Relaxed structures: ScGaN2

Biaxial strain was applied to ScGaN2 in the (0001) plane. Positive strain is tensile. Indices refer to the conventional cell of the ordered crystal (R-3m). On the cubic axes of the simpler crystal in which Sc and Ga aren't told apart, (0001) is of the type {111}. The atoms and the rest of the lattice relaxed, so that the only stress is the imposed one.

ScGaN2 (R-3m), relaxed in RPBE (VASP):
{"group": "R-3m", "cell": {"a": 3.165, "c": 15.071}, "sites": [["Ga", "3a", 0, 0, 0], ["N", "6c", 0, 0, 0.2528], ["Sc", "3b", 0, 0, 0.5]]}

ScGaN2 (R-3m), relaxed in rSCAN (VASP):
{"group": "R-3m", "cell": {"a": 3.114, "c": 14.854}, "sites": [["Ga", "3a", 0, 0, 0], ["N", "6c", 0, 0, 0.2536], ["Sc", "3b", 0, 0, 0.5]]}

ScGaN2 (R-3m), -0.5% biaxial strain in the (0001) plane, relaxed in PBEsol (Quantum ESPRESSO):
{"group": "R-3m", "cell": {"a": 3.09, "c": 14.787}, "sites": [["Ga", "3a", 0, 0, 0], ["N", "6c", 0, 0, 0.2531], ["Sc", "3b", 0, 0, 0.5]]}

ScGaN2 (R-3m), -0.5% biaxial strain in the (0001) plane, relaxed in RPBE (VASP):
{"group": "R-3m", "cell": {"a": 3.149, "c": 15.102}, "sites": [["Ga", "3a", 0, 0, 0], ["N", "6c", 0, 0, 0.2529], ["Sc", "3b", 0, 0, 0.5]]}

ScGaN2 (R-3m), +0.5% biaxial strain in the (0001) plane, relaxed in PBEsol (Quantum ESPRESSO):
{"group": "R-3m", "cell": {"a": 3.121, "c": 14.716}, "sites": [["Ga", "3a", 0, 0, 0], ["N", "6c", 0, 0, 0.2529], ["Sc", "3b", 0, 0, 0.5]]}

ScGaN2 (R-3m), +0.5% biaxial strain in the (0001) plane, relaxed in RPBE (VASP):
{"group": "R-3m", "cell": {"a": 3.181, "c": 15.04}, "sites": [["Ga", "3a", 0, 0, 0], ["N", "6c", 0, 0, 0.2528], ["Sc", "3b", 0, 0, 0.5]]}

ScGaN2 (R-3m), +1% biaxial strain in the (0001) plane, relaxed in RPBE (VASP):
{"group": "R-3m", "cell": {"a": 3.196, "c": 15.009}, "sites": [["Ga", "3a", 0, 0, 0], ["N", "6c", 0, 0, 0.2527], ["Sc", "3b", 0, 0, 0.5]]}

ScGaN2 (R-3m), +1% biaxial strain in the (0001) plane, relaxed in rSCAN (VASP):
{"group": "R-3m", "cell": {"a": 3.145, "c": 14.788}, "sites": [["Ga", "3a", 0, 0, 0], ["N", "6c", 0, 0, 0.2535], ["Sc", "3b", 0, 0, 0.5]]}

ScGaN2 (R-3m), +1% biaxial strain in the (0001) plane, other dimensions held, relaxed in PBEsol (Quantum ESPRESSO):
{"group": "R-3m", "cell": {"a": 3.136, "c": 14.752}, "sites": [["Ga", "3a", 0, 0, 0], ["N", "6c", 0, 0, 0.2529], ["Sc", "3b", 0, 0, 0.5]]}

ScGaN2 (R-3m), +1% biaxial strain in the (0001) plane, other dimensions held, relaxed in RPBE (VASP):
{"group": "R-3m", "cell": {"a": 3.196, "c": 15.071}, "sites": [["Ga", "3a", 0, 0, 0], ["N", "6c", 0, 0, 0.2527], ["Sc", "3b", 0, 0, 0.5]]}
